Computed properties of MnRhCu6 (Fmmm)

MnRhCu6 was modelled from CrRhNi6 (Fmmm) by replacing Cr by Mn, then replacing Ni by Cu.

How was it computed?
PBEsol: plane-wave DFT (VASP), gave the structure
MACE-MPA-0: machine-learned potential, relaxed for itself

Computing times, on virtual CPUs of a shared Intel Xeon server
Method | k-points | One run
PBEsol (VASP) | 10×10×10 | not given
MACE-MPA-0 | n/a | 1.3 s on 1 CPU
PBEsol+DMFT (w2dynamics) | 8×8×8 | 5.9 min on 16 CPUs
One run is the wall time to compute the 8-atom cell from scratch, at fixed geometry with those k-points, plus any analysis of its bands, orbitals and charges, which differs between methods. DMFT's k-points and times are for primitive cells, which can have fewer atoms, and one run covers its bands and all the iterations of its loop.

The formation energy's elemental references include antiferromagnetic fcc Mn. The density of states is a broadened average over interpolated bands, and can be 20% or more from the value at the Fermi level itself. The spins were started parallel, and another order may lie lower.

Where are the atoms?
The crystal is orthorhombic (Fmmm). Its primitive cell in JSON:
{"lattice_angstrom": [[0.0, 3.604, 5.1996], [2.5526, 0.0, 5.1996], [2.5526, 3.604, 0.0]], "species": ["Mn", "Cu", "Cu", "Cu", "Cu", "Cu", "Cu", "Rh"], "fractional": [[0.0, 0.0, 0.0], [0.2503, 0.2503, 0.7497], [0.7497, 0.7497, 0.2503], [0.1291, 0.1291, 0.3709], [0.8709, 0.8709, 0.6291], [0.3709, 0.3709, 0.1291], [0.6291, 0.6291, 0.8709], [0.5, 0.5, 0.5]]}

What does the calculation predict?
Property | Method and value
Formation energy (eV/atom) | PBEsol gives 0.045, MACE-MPA-0 gives −0.002
Spin moment per atom (μB) | PBEsol gives 0.53
Volume per atom (Å³) | PBEsol gives 11.96, MACE-MPA-0 gives 12.68
Bulk modulus (GPa) | MACE-MPA-0 gives 141
Density of states at E_F (states/eV per atom) | PBEsol gives 0.47

It has no band gap in PBEsol. Dynamical mean-field theory (PBEsol+DMFT in w2dynamics; U = 6 eV and J = 0.76 eV on Mn d; U = 4.5 eV and J = 0.67 eV on Rh d) describes the paramagnet at 600 K. Such results depend on U and J. The paramagnet is a bad metal, in which d electrons of Mn scatter too strongly to form quasiparticles, so it has no mass enhancement. It has unscreened d moments of up to 3.6 μB.

What is known of its stability?
At 0 K, MACE-MPA-0 finds no imaginary vibration in a supercell of 64 atoms. In PBEsol it is unstable against its elements.